Relaxed structures: YAgS2

In YAgS2, a fraction x of the S atoms was replaced by Te. Every composition used one cell of 8 atoms with 4 of these sites, and the atoms and the lattice relaxed.

YAgS2 (P-421m), relaxed in r2SCAN (VASP):
{"group": "P-42_1m", "cell": {"a": 6.541, "c": 4.092}, "sites": [["Ag", "2a", 0, 0, 0], ["S", "4e", 0.2004, 0.7004, 0.265], ["Y", "2c", 0, 0.5, 0.7673]]}

YAgS2 (P-421m), relaxed in PBEsol (GPAW):
{"group": "P-42_1m", "cell": {"a": 6.41, "c": 4.076}, "sites": [["Ag", "2a", 0, 0, 0], ["S", "4e", 0.2012, 0.7012, 0.2743], ["Y", "2c", 0, 0.5, 0.7814]]}

YAgS2 (P-421m), relaxed in BEEF-vdW (VASP):
{"group": "P-42_1m", "cell": {"a": 6.603, "c": 4.106}, "sites": [["Ag", "2a", 0, 0, 0], ["S", "4e", 0.1999, 0.6999, 0.2695], ["Y", "2c", 0, 0.5, 0.7724]]}

YAgS2 (P-421m), relaxed in rSCAN (VASP):
{"group": "P-42_1m", "cell": {"a": 6.531, "c": 4.089}, "sites": [["Ag", "2a", 0, 0, 0], ["S", "4e", 0.2003, 0.7003, 0.2648], ["Y", "2c", 0, 0.5, 0.767]]}

YAgS2 (P-421m), relaxed in LDA (SIESTA):
{"group": "P-42_1m", "cell": {"a": 6.366, "c": 4.021}, "sites": [["Ag", "2a", 0, 0, 0], ["S", "4e", 0.2025, 0.7025, 0.2831], ["Y", "2c", 0, 0.5, 0.7891]]}

Y2Ag2TeS3 (Cm), relaxed in PBEsol (GPAW):
{"group": "Cm", "cell": {"a": 9.626, "b": 8.97, "c": 4.187, "beta": 92.23}, "sites": [["Ag", "4b", 0.2495, 0.2497, 0.0338], ["S", "2a", 0.2019, 0.5, 0.7359], ["S", "4b", 0.0018, 0.1989, 0.2667], ["Te", "2a", 0.2924, 0, 0.6782], ["Y", "2a", 0.0199, 0.5, 0.2065], ["Y", "2a", 0.4831, 0.5, 0.7784]]}

Y2Ag2TeS3 (Cm), relaxed in rSCAN (VASP):
{"group": "Cm", "cell": {"a": 9.847, "b": 9.139, "c": 4.202, "beta": 91.96}, "sites": [["Ag", "4b", 0.2487, 0.2501, 0.0399], ["S", "2a", 0.2025, 0.5, 0.7429], ["S", "4b", 0.0007, 0.198, 0.2539], ["Te", "2a", 0.2948, 0, 0.6909], ["Y", "2a", 0.0207, 0.5, 0.2191], ["Y", "2a", 0.4833, 0.5, 0.7595]]}

YAgTeS (Cmm2), relaxed in PBEsol (GPAW):
{"group": "Cmm2", "cell": {"a": 8.861, "b": 10.295, "c": 4.226}, "sites": [["Ag", "4c", 0.25, 0.25, 0.9287], ["S", "4d", 0.1988, 0.5, 0.7342], ["Te", "4e", 0, 0.2105, 0.3176], ["Y", "2a", 0, 0, 0.8223], ["Y", "2b", 0, 0.5, 0.2167]]}

YAgTeS (Cmm2), relaxed in BEEF-vdW (VASP):
{"group": "Cmm2", "cell": {"a": 9.09, "b": 10.742, "c": 4.27}, "sites": [["Ag", "4c", 0.25, 0.25, 0.9084], ["S", "4d", 0.1967, 0.5, 0.7542], ["Te", "4e", 0, 0.2083, 0.3085], ["Y", "2a", 0, 0, 0.812], ["Y", "2b", 0, 0.5, 0.2458]]}

YAgTeS (Cmm2), relaxed in rSCAN (VASP):
{"group": "Cmm2", "cell": {"a": 9.022, "b": 10.589, "c": 4.25}, "sites": [["Ag", "4c", 0.25, 0.25, 0.9106], ["S", "4d", 0.197, 0.5, 0.7578], ["Te", "4e", 0, 0.2086, 0.3036], ["Y", "2a", 0, 0, 0.8061], ["Y", "2b", 0, 0.5, 0.25]]}

YAgTeS (Cmm2), relaxed in LDA (SIESTA):
{"group": "Cmm2", "cell": {"a": 8.779, "b": 10.242, "c": 4.186}, "sites": [["Ag", "4c", 0.25, 0.25, 0.9154], ["S", "4d", 0.199, 0.5, 0.7338], ["Te", "4e", 0, 0.2112, 0.3258], ["Y", "2a", 0, 0, 0.8319], ["Y", "2b", 0, 0.5, 0.2182]]}

Y2Ag2Te3S (Cm), relaxed in PBEsol (GPAW):
{"group": "Cm", "cell": {"a": 9.334, "b": 10.022, "c": 4.472, "beta": 90.98}, "sites": [["Ag", "4b", 0.2601, 0.2548, 0.0261], ["S", "2a", 0.2958, 0, 0.2719], ["Te", "2a", 0.1943, 0.5, 0.2952], ["Te", "4b", 0.0081, 0.2064, 0.6995], ["Y", "2a", 0.011, 0, 0.189], ["Y", "2a", 0.4626, 0, 0.7926]]}

Y2Ag2Te3S (Cm), relaxed in rSCAN (VASP):
{"group": "Cm", "cell": {"a": 9.579, "b": 10.317, "c": 4.48, "beta": 91.02}, "sites": [["Ag", "4b", 0.2604, 0.2544, 0.03], ["S", "2a", 0.2959, 0, 0.2551], ["Te", "2a", 0.1931, 0.5, 0.2791], ["Te", "4b", 0.0075, 0.2053, 0.7139], ["Y", "2a", 0.0111, 0, 0.2067], ["Y", "2a", 0.4641, 0, 0.7713]]}

YAgTe2 (P-421m), relaxed in r2SCAN (VASP):
{"group": "P-42_1m", "cell": {"a": 7.16, "c": 4.671}, "sites": [["Ag", "2a", 0, 0, 0], ["Te", "4e", 0.2017, 0.7017, 0.281], ["Y", "2c", 0, 0.5, 0.7935]]}

YAgTe2 (P-421m), relaxed in BEEF-vdW (VASP):
{"group": "P-42_1m", "cell": {"a": 7.207, "c": 4.714}, "sites": [["Ag", "2a", 0, 0, 0], ["Te", "4e", 0.2019, 0.7019, 0.2892], ["Y", "2c", 0, 0.5, 0.805]]}

YAgTe2 (P-421m), relaxed in rSCAN (VASP):
{"group": "P-42_1m", "cell": {"a": 7.153, "c": 4.676}, "sites": [["Ag", "2a", 0, 0, 0], ["Te", "4e", 0.2016, 0.7016, 0.2812], ["Y", "2c", 0, 0.5, 0.794]]}

YAgTe2 (P-421m), relaxed in LDA (SIESTA):
{"group": "P-42_1m", "cell": {"a": 6.874, "c": 4.641}, "sites": [["Ag", "2a", 0, 0, 0], ["Te", "4e", 0.2036, 0.7036, 0.3061], ["Y", "2c", 0, 0.5, 0.8266]]}
